Relaxed structures: Na2PbI4

Biaxial strain was applied to Na2PbI4 in the (001) plane. Positive strain is tensile. Indices refer to the conventional cell of the ordered crystal (Cmmm). The atoms and the rest of the lattice relaxed, so that the only stress is the imposed one.

Na2PbI4 (Cmmm), relaxed in LDA (CP2K):
{"group": "Cmmm", "cell": {"a": 8.804, "b": 12.553, "c": 4.446}, "sites": [["I", "4g", 0.2417, 0, 0], ["I", "4j", 0, 0.2471, 0.5], ["Na", "4e", 0.25, 0.25, 0], ["Pb", "2c", 0, 0.5, 0.5]]}

Na2PbI4 (Cmmm), -2.4% biaxial strain in the (001) plane, relaxed in r2SCAN (our DFT code):
{"group": "Cmmm", "cell": {"a": 8.92, "b": 12.72, "c": 4.669}, "sites": [["I", "4g", 0.2467, 0, 0], ["I", "4j", 0, 0.2464, 0.5], ["Na", "4e", 0.25, 0.25, 0], ["Pb", "2c", 0, 0.5, 0.5]]}

Na2PbI4 (Cmmm), -2.4% biaxial strain in the (001) plane, relaxed in PBEsol (our DFT code):
{"group": "Cmmm", "cell": {"a": 8.817, "b": 12.553, "c": 4.606}, "sites": [["I", "4g", 0.2455, 0, 0], ["I", "4j", 0, 0.2454, 0.5], ["Na", "4e", 0.25, 0.25, 0], ["Pb", "2c", 0, 0.5, 0.5]]}

Na2PbI4 (Cmmm), -2.4% biaxial strain in the (001) plane, relaxed in LDA (CP2K):
{"group": "Cmmm", "cell": {"a": 8.592, "b": 12.25, "c": 4.52}, "sites": [["I", "4g", 0.2398, 0, 0], ["I", "4j", 0, 0.2421, 0.5], ["Na", "4e", 0.25, 0.25, 0], ["Pb", "2c", 0, 0.5, 0.5]]}

Na2PbI4 (Cmmm), -1.2% biaxial strain in the (001) plane, relaxed in r2SCAN (our DFT code):
{"group": "Cmmm", "cell": {"a": 9.03, "b": 12.876, "c": 4.632}, "sites": [["I", "4g", 0.2477, 0, 0], ["I", "4j", 0, 0.2488, 0.5], ["Na", "4e", 0.25, 0.25, 0], ["Pb", "2c", 0, 0.5, 0.5]]}

Na2PbI4 (Cmmm), -1.2% biaxial strain in the (001) plane, relaxed in PBEsol (our DFT code):
{"group": "Cmmm", "cell": {"a": 8.925, "b": 12.707, "c": 4.57}, "sites": [["I", "4g", 0.2466, 0, 0], ["I", "4j", 0, 0.248, 0.5], ["Na", "4e", 0.25, 0.25, 0], ["Pb", "2c", 0, 0.5, 0.5]]}

Na2PbI4 (Cmmm), -1.2% biaxial strain in the (001) plane, relaxed in LDA (CP2K):
{"group": "Cmmm", "cell": {"a": 8.697, "b": 12.4, "c": 4.481}, "sites": [["I", "4g", 0.2406, 0, 0], ["I", "4j", 0, 0.2447, 0.5], ["Na", "4e", 0.25, 0.25, 0], ["Pb", "2c", 0, 0.5, 0.5]]}

Na2PbI4 (Cmmm), +1.2% biaxial strain in the (001) plane, relaxed in r2SCAN (our DFT code):
{"group": "Cmmm", "cell": {"a": 9.249, "b": 13.189, "c": 4.569}, "sites": [["I", "4g", 0.2497, 0.5, 0], ["I", "4j", 0, 0.2536, 0.5], ["Na", "4e", 0.25, 0.25, 0], ["Pb", "2c", 0, 0.5, 0.5]]}

Na2PbI4 (Cmmm), +1.2% biaxial strain in the (001) plane, relaxed in PBEsol (our DFT code):
{"group": "Cmmm", "cell": {"a": 9.142, "b": 13.016, "c": 4.508}, "sites": [["I", "4g", 0.2495, 0, 0], ["I", "4j", 0, 0.253, 0.5], ["Na", "4e", 0.25, 0.25, 0], ["Pb", "2c", 0, 0.5, 0.5]]}

Na2PbI4 (Cmmm), +1.2% biaxial strain in the (001) plane, relaxed in LDA (CP2K):
{"group": "Cmmm", "cell": {"a": 8.909, "b": 12.702, "c": 4.416}, "sites": [["I", "4g", 0.2431, 0, 0], ["I", "4j", 0, 0.2496, 0.5], ["Na", "4e", 0.25, 0.25, 0], ["Pb", "2c", 0, 0.5, 0.5]]}

Na2PbI4 (Cmmm), +2.4% biaxial strain in the (001) plane, relaxed in r2SCAN (our DFT code):
{"group": "Cmmm", "cell": {"a": 9.359, "b": 13.345, "c": 4.544}, "sites": [["I", "4g", 0.2481, 0.5, 0], ["I", "4j", 0, 0.2559, 0.5], ["Na", "4e", 0.25, 0.25, 0], ["Pb", "2c", 0, 0.5, 0.5]]}

Na2PbI4 (Cmmm), +2.4% biaxial strain in the (001) plane, relaxed in PBEsol (our DFT code):
{"group": "Cmmm", "cell": {"a": 9.25, "b": 13.17, "c": 4.482}, "sites": [["I", "4g", 0.2487, 0.5, 0], ["I", "4j", 0, 0.2555, 0.5], ["Na", "4e", 0.25, 0.25, 0], ["Pb", "2c", 0, 0.5, 0.5]]}

Na2PbI4 (Cmmm), +2.4% biaxial strain in the (001) plane, relaxed in LDA (CP2K):
{"group": "Cmmm", "cell": {"a": 9.014, "b": 12.852, "c": 4.389}, "sites": [["I", "4g", 0.2447, 0, 0], ["I", "4j", 0, 0.252, 0.5], ["Na", "4e", 0.25, 0.25, 0], ["Pb", "2c", 0, 0.5, 0.5]]}

Na2PbI4 (Cmmm), +2.4% biaxial strain in the (001) plane, other dimensions held, relaxed in r2SCAN (our DFT code):
{"group": "Cmmm", "cell": {"a": 9.359, "b": 13.345, "c": 4.599}, "sites": [["I", "4g", 0.2461, 0.5, 0], ["I", "4j", 0, 0.2559, 0.5], ["Na", "4e", 0.25, 0.25, 0], ["Pb", "2c", 0, 0.5, 0.5]]}

Na2PbI4 (Cmmm), +2.4% biaxial strain in the (001) plane, other dimensions held, relaxed in PBEsol (our DFT code):
{"group": "Cmmm", "cell": {"a": 9.25, "b": 13.17, "c": 4.537}, "sites": [["I", "4g", 0.2465, 0.5, 0], ["I", "4j", 0, 0.2555, 0.5], ["Na", "4e", 0.25, 0.25, 0], ["Pb", "2c", 0, 0.5, 0.5]]}

Na2PbI4 (Cmmm), +2.4% biaxial strain in the (001) plane, other dimensions held, relaxed in LDA (CP2K):
{"group": "Cmmm", "cell": {"a": 9.014, "b": 12.852, "c": 4.446}, "sites": [["I", "4g", 0.2469, 0, 0], ["I", "4j", 0, 0.252, 0.5], ["Na", "4e", 0.25, 0.25, 0], ["Pb", "2c", 0, 0.5, 0.5]]}
